Relaxed structures: Ba2AgIn2

In Ba2AgIn2, one In atom in 12 (3-fold site) was replaced by Mg, Cd or Tl. All runs used one cell of 30 atoms, in which the atoms and the lattice relaxed.

Ba2AgIn2 (C2/m), relaxed in r2SCAN:
{"group": "C2/m", "cell": {"a": 12.862, "b": 5.311, "c": 10.296, "beta": 110.94}, "sites": [["Ag", "4i", 0.2227, 0, 0.7295], ["Ba", "4i", 0.1128, 0, 0.3966], ["Ba", "4i", 0.1571, 0, 0.0133], ["In", "4i", 0.0386, 0.5, 0.1498], ["In", "4i", 0.1011, 0.5, 0.6618]]}

Ba2AgIn2 (C2/m), relaxed in r2SCAN+D3(BJ):
{"group": "C2/m", "cell": {"a": 12.689, "b": 5.286, "c": 10.218, "beta": 110.95}, "sites": [["Ag", "4i", 0.2214, 0, 0.7286], ["Ba", "4i", 0.1138, 0, 0.3963], ["Ba", "4i", 0.1584, 0, 0.0141], ["In", "4i", 0.038, 0.5, 0.15], ["In", "4i", 0.1004, 0.5, 0.6599]]}

Ba2AgIn2 (C2/m), relaxed in HSE06:
{"group": "C2/m", "cell": {"a": 12.831, "b": 5.365, "c": 10.348, "beta": 110.94}, "sites": [["Ag", "4i", 0.2219, 0, 0.7286], ["Ba", "4i", 0.111, 0, 0.3945], ["Ba", "4i", 0.1576, 0, 0.0156], ["In", "4i", 0.0371, 0.5, 0.1489], ["In", "4i", 0.1011, 0.5, 0.6599]]}

Mg substituting for In (3-fold site) in Ba2AgIn2 (C2/m), 1 in 12, relaxed in r2SCAN:
30
Lattice="-6.3756 -8.0282 -0.0009 -6.3756 8.0282 -0.0009 3.7613 0 -9.6141" pbc="T T T"
Ba -0.651 -2.684 -9.422
Ba -6.999 0 -9.435
Ba -0.651 2.684 -9.422
In -2.75 0 -8.266
In -2.691 -5.369 -8.164
In -2.691 5.369 -8.164
Ag -6.454 -2.674 -7.009
Ag -0.095 0 -7.035
Ag -6.454 2.674 -7.009
In -5.163 -5.356 -6.337
In -5.16 0 -6.316
In -5.163 5.356 -6.337
Ba -2.667 -2.637 -5.836
Ba -8.988 0 -5.779
Ba -2.667 2.637 -5.836
Ba -6.322 -2.756 -3.843
Ba 0.026 0 -3.814
Ba -6.322 2.756 -3.843
In -3.791 -5.344 -3.259
In -3.864 0 -3.29
In -3.791 5.344 -3.259
Ag -2.548 -2.647 -2.609
Ag -8.886 0 -2.566
Ag -2.548 2.647 -2.609
Mg -6.282 0 -1.49
In -6.29 -5.351 -1.436
In -6.29 5.351 -1.436
Ba -1.963 0 -0.161
Ba -8.365 -2.716 -0.129
Ba -8.365 2.716 -0.129

Mg substituting for In (3-fold site) in Ba2AgIn2 (C2/m), 1 in 12, relaxed in PBEsol:
30
Lattice="-6.2225 -7.8807 0.0402 -6.2225 7.8807 0.0402 3.733 0 -9.5351" pbc="T T T"
Ba -0.563 -2.626 -9.279
Ba -6.763 0 -9.251
Ba -0.563 2.626 -9.279
In -2.61 -5.263 -8.057
In -2.661 0 -8.137
In -2.61 5.263 -8.057
Ag -0.03 0 -6.953
Ag -6.235 -2.631 -6.892
Ag -6.235 2.631 -6.892
In -5.019 -5.264 -6.202
In -5.015 0 -6.189
In -5.019 5.264 -6.202
Ba -2.558 -2.597 -5.749
Ba -8.733 0 -5.665
Ba -2.558 2.597 -5.749
Ba -6.144 -2.694 -3.761
Ba 0.054 0 -3.771
Ba -6.144 2.694 -3.761
In -3.718 0 -3.254
In -3.657 -5.246 -3.238
In -3.657 5.246 -3.238
Ag -2.485 -2.606 -2.563
Ag -2.485 2.606 -2.563
Ag -8.687 0 -2.488
In -6.094 -5.248 -1.388
Mg -6.1 0 -1.44
In -6.094 5.248 -1.388
Ba -1.928 0 -0.182
Ba -8.184 -2.661 -0.117
Ba -8.184 2.661 -0.117

Mg substituting for In (3-fold site) in Ba2AgIn2 (C2/m), 1 in 12, relaxed in HSE06:
30
Lattice="-6.3666 -8.1126 0.0173 -6.3666 8.1126 0.0173 3.7834 0 -9.671" pbc="T T T"
Ba -0.628 -2.708 -9.432
Ba -6.973 0 -9.425
Ba -0.628 2.708 -9.432
In -2.75 0 -8.315
In -2.683 -5.421 -8.203
In -2.683 5.421 -8.203
Ag -0.061 0 -7.064
Ag -6.422 -2.703 -7.016
Ag -6.422 2.703 -7.016
In -5.142 -5.407 -6.329
In -5.147 0 -6.312
In -5.142 5.407 -6.329
Ba -2.661 -2.656 -5.877
Ba -2.661 2.656 -5.877
Ba -8.971 0 -5.803
Ba -6.288 -2.787 -3.827
Ba 0.058 0 -3.811
Ba -6.288 2.787 -3.827
In -3.765 -5.393 -3.284
In -3.838 0 -3.325
In -3.765 5.393 -3.284
Ag -2.544 -2.673 -2.62
Ag -8.885 0 -2.557
Ag -2.544 2.673 -2.62
Mg -6.235 0 -1.478
In -6.259 -5.403 -1.416
In -6.259 5.403 -1.416
Ba -1.948 0 -0.19
Ba -8.356 -2.745 -0.128
Ba -8.356 2.745 -0.128

Cd substituting for In (3-fold site) in Ba2AgIn2 (C2/m), 1 in 12, relaxed in r2SCAN:
30
Lattice="-6.3959 -7.9886 -0.0121 -6.3959 7.9886 -0.0121 3.7566 0 -9.6004" pbc="T T T"
Ba -7.069 0 -9.458
Ba -0.668 -2.665 -9.439
Ba -0.668 2.665 -9.439
In -2.72 -5.331 -8.169
In -2.753 0 -8.237
In -2.72 5.331 -8.169
Ag -6.5 -2.662 -7.016
Ag -0.102 0 -7.022
Ag -6.5 2.662 -7.016
In -5.201 -5.311 -6.346
In -5.194 0 -6.345
In -5.201 5.311 -6.346
Ba -2.681 -2.635 -5.823
Ba -9.065 0 -5.804
Ba -2.681 2.635 -5.823
Ba -6.352 -2.67 -3.826
Ba 0.032 0 -3.808
Ba -6.352 2.67 -3.826
In -3.823 -5.304 -3.263
In -3.864 0 -3.28
In -3.823 5.304 -3.263
Ag -2.548 -2.644 -2.61
Ag -8.919 0 -2.592
Ag -2.548 2.644 -2.61
In -6.319 -5.315 -1.453
Cd -6.264 0 -1.471
In -6.319 5.315 -1.453
Ba -8.372 -2.669 -0.151
Ba -1.966 0 -0.162
Ba -8.372 2.669 -0.151

Cd substituting for In (3-fold site) in Ba2AgIn2 (C2/m), 1 in 12, relaxed in PBEsol:
30
Lattice="-6.2354 -7.8517 0.0244 -6.2354 7.8517 0.0244 3.717 0 -9.5122" pbc="T T T"
Ba -0.584 -2.615 -9.296
Ba -6.823 0 -9.277
Ba -0.584 2.615 -9.296
In -2.64 -5.234 -8.056
In -2.664 0 -8.11
In -2.64 5.234 -8.056
Ag -6.278 -2.619 -6.897
Ag -0.045 0 -6.935
Ag -6.278 2.619 -6.897
In -5.056 -5.228 -6.211
In -5.047 0 -6.216
In -5.056 5.228 -6.211
Ba -2.577 -2.596 -5.737
Ba -8.799 0 -5.69
Ba -2.577 2.596 -5.737
Ba 0.049 0 -3.761
Ba -6.176 -2.619 -3.742
Ba -6.176 2.619 -3.742
In -3.689 -5.22 -3.244
In -3.726 0 -3.241
In -3.689 5.22 -3.244
Ag -2.483 -2.605 -2.566
Ag -2.483 2.605 -2.566
Ag -8.699 0 -2.519
In -6.116 -5.226 -1.406
Cd -6.069 0 -1.419
In -6.116 5.226 -1.406
Ba -1.932 0 -0.18
Ba -8.177 -2.62 -0.146
Ba -8.177 2.62 -0.146

Cd substituting for In (3-fold site) in Ba2AgIn2 (C2/m), 1 in 12, relaxed in HSE06:
30
Lattice="-6.3805 -8.0836 0.006 -6.3805 8.0836 0.006 3.7748 0 -9.6563" pbc="T T T"
Ba -0.637 -2.703 -9.445
Ba -7.032 0 -9.45
Ba -0.637 2.703 -9.445
In -2.745 0 -8.286
In -2.712 -5.394 -8.205
In -2.712 5.394 -8.205
Ag -6.459 -2.691 -7.023
Ag -0.066 0 -7.049
Ag -6.459 2.691 -7.023
In -5.177 -5.373 -6.334
In -5.172 0 -6.339
In -5.177 5.373 -6.334
Ba -2.674 -2.661 -5.866
Ba -2.674 2.661 -5.866
Ba -9.035 0 -5.826
Ba -6.314 -2.716 -3.812
Ba 0.056 0 -3.804
Ba -6.314 2.716 -3.812
In -3.794 -5.364 -3.288
In -3.837 0 -3.321
In -3.794 5.364 -3.288
Ag -2.543 -2.673 -2.623
Ag -8.913 0 -2.584
Ag -2.543 2.673 -2.623
Cd -6.206 0 -1.46
In -6.283 -5.378 -1.432
In -6.283 5.378 -1.432
Ba -8.352 -2.702 -0.151
Ba -1.957 0 -0.19
Ba -8.352 2.702 -0.151

Tl substituting for In (3-fold site) in Ba2AgIn2 (C2/m), 1 in 12, relaxed in r2SCAN:
30
Lattice="-6.4576 -7.9421 -0.0248 -6.4576 7.9421 -0.0248 3.7743 0 -9.6118" pbc="T T T"
Ba -0.712 -2.641 -9.502
Ba -7.178 0 -9.508
Ba -0.712 2.641 -9.502
In -2.752 -5.292 -8.197
In -2.753 0 -8.154
In -2.752 5.292 -8.197
Ag -6.582 -2.648 -7.05
Ag -0.114 0 -7.025
Ag -6.582 2.648 -7.05
In -5.264 -5.287 -6.399
In -5.259 0 -6.384
In -5.264 5.287 -6.399
Ba -9.187 0 -5.851
Ba -2.713 -2.662 -5.811
Ba -2.713 2.662 -5.811
Ba -6.412 -2.623 -3.839
Ba 0.06 0 -3.823
Ba -6.412 2.623 -3.839
In -3.881 -5.276 -3.267
In -3.832 0 -3.297
In -3.881 5.276 -3.267
Ag -9.098 0 -2.652
Ag -2.557 -2.644 -2.609
Ag -2.557 2.644 -2.609
In -6.393 -5.284 -1.473
Tl -6.392 0 -1.473
In -6.393 5.284 -1.473
Ba -8.43 -2.636 -0.157
Ba -8.43 2.636 -0.157
Ba -1.969 0 -0.143

Tl substituting for In (3-fold site) in Ba2AgIn2 (C2/m), 1 in 12, relaxed in PBEsol:
30
Lattice="-6.2852 -7.8187 0.012 -6.2852 7.8187 0.012 3.728 0 -9.5243" pbc="T T T"
Ba -0.616 -2.604 -9.343
Ba -6.91 0 -9.321
Ba -0.616 2.604 -9.343
In -2.667 -5.211 -8.082
In -2.667 5.211 -8.082
In -2.665 0 -8.043
Ag -6.348 -2.604 -6.928
Ag -0.051 0 -6.941
Ag -6.348 2.604 -6.928
In -5.108 -5.205 -6.256
In -5.108 5.205 -6.256
In -5.108 0 -6.246
Ba -2.605 -2.618 -5.731
Ba -8.906 0 -5.731
Ba -2.605 2.618 -5.731
Ba -6.227 -2.589 -3.76
Ba 0.075 0 -3.779
Ba -6.227 2.589 -3.76
In -3.692 0 -3.282
In -3.738 -5.197 -3.246
In -3.738 5.197 -3.246
Ag -2.495 -2.606 -2.57
Ag -8.849 0 -2.572
Ag -2.495 2.606 -2.57
In -6.181 -5.205 -1.424
Tl -6.168 0 -1.426
In -6.181 5.205 -1.424
Ba -8.224 -2.596 -0.151
Ba -1.939 0 -0.177
Ba -8.224 2.596 -0.151

Tl substituting for In (3-fold site) in Ba2AgIn2 (C2/m), 1 in 12, relaxed in r2SCAN+D3(BJ):
30
Lattice="-6.3594 -7.9155 -0.0222 -6.3594 7.9155 -0.0222 3.7205 0 -9.5423" pbc="T T T"
Ba -0.679 -2.632 -9.423
Ba -7.047 0 -9.426
Ba -0.679 2.632 -9.423
In -2.714 -5.274 -8.136
In -2.716 0 -8.095
In -2.714 5.274 -8.136
Ag -6.465 -2.638 -6.985
Ag -0.095 0 -6.963
Ag -6.465 2.638 -6.985
In -5.18 -5.27 -6.327
In -5.177 0 -6.313
In -5.18 5.27 -6.327
Ba -2.656 -2.652 -5.772
Ba -9.031 0 -5.808
Ba -2.656 2.652 -5.772
Ba -6.331 -2.617 -3.804
Ba 0.046 0 -3.79
Ba -6.331 2.617 -3.804
In -3.823 -5.259 -3.263
In -3.777 0 -3.291
In -3.823 5.259 -3.263
Ag -2.531 -2.636 -2.6
Ag -8.97 0 -2.639
Ag -2.531 2.636 -2.6
In -6.286 -5.268 -1.459
Tl -6.285 0 -1.46
In -6.286 5.268 -1.459
Ba -8.319 -2.628 -0.163
Ba -1.955 0 -0.151
Ba -8.319 2.628 -0.163

Tl substituting for In (3-fold site) in Ba2AgIn2 (C2/m), 1 in 12, relaxed in HSE06:
30
Lattice="-6.4436 -8.0302 -0.0096 -6.4436 8.0302 -0.0096 3.7889 0 -9.6667" pbc="T T T"
Ba -0.69 -2.673 -9.517
Ba -7.139 0 -9.508
Ba -0.69 2.673 -9.517
In -2.744 -5.353 -8.238
In -2.75 0 -8.2
In -2.744 5.353 -8.238
Ag -6.541 -2.676 -7.059
Ag -0.091 0 -7.051
Ag -6.541 2.676 -7.059
In -5.246 -5.348 -6.393
In -5.24 0 -6.377
In -5.246 5.348 -6.393
Ba -2.714 -2.692 -5.852
Ba -9.168 0 -5.874
Ba -2.714 2.692 -5.852
Ba -6.375 -2.658 -3.825
Ba 0.083 0 -3.823
Ba -6.375 2.658 -3.825
In -3.857 -5.336 -3.296
In -3.814 0 -3.326
In -3.857 5.336 -3.296
Ag -2.553 -2.672 -2.626
Ag -9.078 0 -2.65
Ag -2.553 2.672 -2.626
In -6.354 -5.346 -1.456
Tl -6.353 0 -1.457
In -6.354 5.346 -1.456
Ba -8.408 -2.669 -0.166
Ba -1.959 0 -0.166
Ba -8.408 2.669 -0.166
